Trigonal Hf3Nb2Mo3C4 from first principles

The starting structure is that of Ta3AlC2 (P6_3/mmc), with Ta replaced by equal parts of Hf and Mo and Al replaced by Nb in one ordered arrangement.

Method
Structure relaxed by r2SCAN in our DFT code. Relaxed separately: the machine-learned potential PET-OMAD-S and the hybrid HSE06 (our DFT code).

Computing times, on virtual CPUs of a shared Intel Xeon server
Method | k-points | One run
r2SCAN (our DFT code) | 11×11×2 | 2.8 min on 1 CPU
r2SCAN (VASP) | 11×11×2 | not given
r2SCAN+SOC (our DFT code) | 11×11×2 | 1.8 min on 4 CPUs
HSE06 (our DFT code) | 10×10×2 | 96 s on 8 CPUs
PET-OMAD-S | n/a | under 1 s on 1 CPU
One run is the wall time to compute the 12-atom cell from scratch, at fixed geometry with those k-points, plus any analysis of its bands, orbitals and charges, which differs between methods.

The formation energy's elemental references include diamond-cubic C. HSE06 tends to make a metal's bands too wide and its moments too large, so a GGA is often nearer to measurement. The density of states is a broadened average over interpolated bands, and can be 20% or more from the value at the Fermi level itself.

Structure
The crystal is trigonal (P3m1). Its primitive cell in POSCAR format:
Hf3Nb2Mo3C4
1.0
3.1311 0 0
-1.5655 2.7116 0
0 0 19.9649
C Nb Mo Hf
4 2 3 3
Direct
0.6667 0.3333 0.4436
0.6667 0.3333 0.0608
0.3333 0.6667 0.5722
0.3333 0.6667 0.934
0 0 0.2515
0 0 0.7439
0.6667 0.3333 0.622
0 0 0.5052
0 0 0.9971
0.3333 0.6667 0.1239
0.3333 0.6667 0.3761
0.6667 0.3333 0.8696

Stability
At 0 K, PBEsol in our DFT code finds a vibration that is very soft or unstable.

Properties
Property | r2SCAN | PET-OMAD-S | HSE06
Formation energy (eV/atom) | −0.261 | −0.243 | −0.211
Density of states within 0.4 eV of E_F (states/eV per atom) | 0.68 | n/a | 0.53